Relaxed structures: BN

One point defect at a time was put into BN: B vacancy (site 1 of 2); N vacancy (site 1 of 2); N interstitial. The perfect cell has 48 atoms. Its lattice was held, and the atoms relaxed.

A neutral B vacancy (site 1 of 2) in BN (P-6m2), 48-atom cell, spin-polarized, relaxed in rev-vdW-DF2 (VASP):
{"group": "R32", "cell": {"a": 8.697, "c": 19.433}, "sites": [["B", "6c", 0, 0, 0.3333], ["B", "9d", 0, 0.4993, 0], ["B", "9e", 0, 0.1668, 0.5], ["B", "9e", 0, 0.6665, 0.5], ["B", "18f", 0, 0.1666, 0.1659], ["B", "18f", 0.0012, 0.5015, 0.6667], ["N", "9d", 0, 0.1748, 0], ["N", "9d", 0, 0.6653, 0], ["N", "9e", 0, 0.3333, 0.5], ["N", "9e", 0, 0.8333, 0.5], ["N", "18f", 0, 0.1663, 0.3334], ["N", "18f", 0, 0.8333, 0.8337]]}

A neutral N vacancy (site 1 of 2) in BN (P-6m2), 48-atom cell, spin-polarized, relaxed in rev-vdW-DF2 (VASP):
{"group": "R32", "cell": {"a": 8.697, "c": 19.433}, "sites": [["B", "3a", 0, 0, 0], ["B", "6c", 0, 0, 0.3341], ["B", "9d", 0, 0.4999, 0], ["B", "9e", 0, 0.3346, 0.5], ["B", "9e", 0, 0.8448, 0.5], ["B", "18f", 0.0001, 0.5, 0.3333], ["B", "18f", 0.0029, 0.8327, 0.1667], ["N", "6c", 0, 0, 0.1667], ["N", "9d", 0, 0.1666, 0], ["N", "9d", 0, 0.6666, 0], ["N", "9e", 0, 0.5019, 0.5], ["N", "18f", 0, 0.1668, 0.6667], ["N", "18f", 0.0069, 0.502, 0.1667]]}

A neutral N interstitial in BN (P-6m2), 48-atom cell, spin-polarized, relaxed in rev-vdW-DF2 (VASP):
{"group": "R32", "cell": {"a": 8.697, "c": 19.433}, "sites": [["B", "3b", 0, 0, 0.5], ["B", "6c", 0, 0, 0.171], ["B", "9d", 0, 0.335, 0], ["B", "9d", 0, 0.8386, 0], ["B", "9e", 0, 0.4997, 0.5], ["B", "18f", 0.0001, 0.5, 0.8348], ["B", "18f", 0.0017, 0.8339, 0.6664], ["N", "6c", 0, 0, 0.0404], ["N", "6c", 0, 0, 0.3339], ["N", "9d", 0, 0.5014, 0], ["N", "9e", 0, 0.1667, 0.5], ["N", "9e", 0, 0.6665, 0.5], ["N", "18f", 0, 0.1669, 0.1706], ["N", "18f", 0.0001, 0.4987, 0.6669]]}
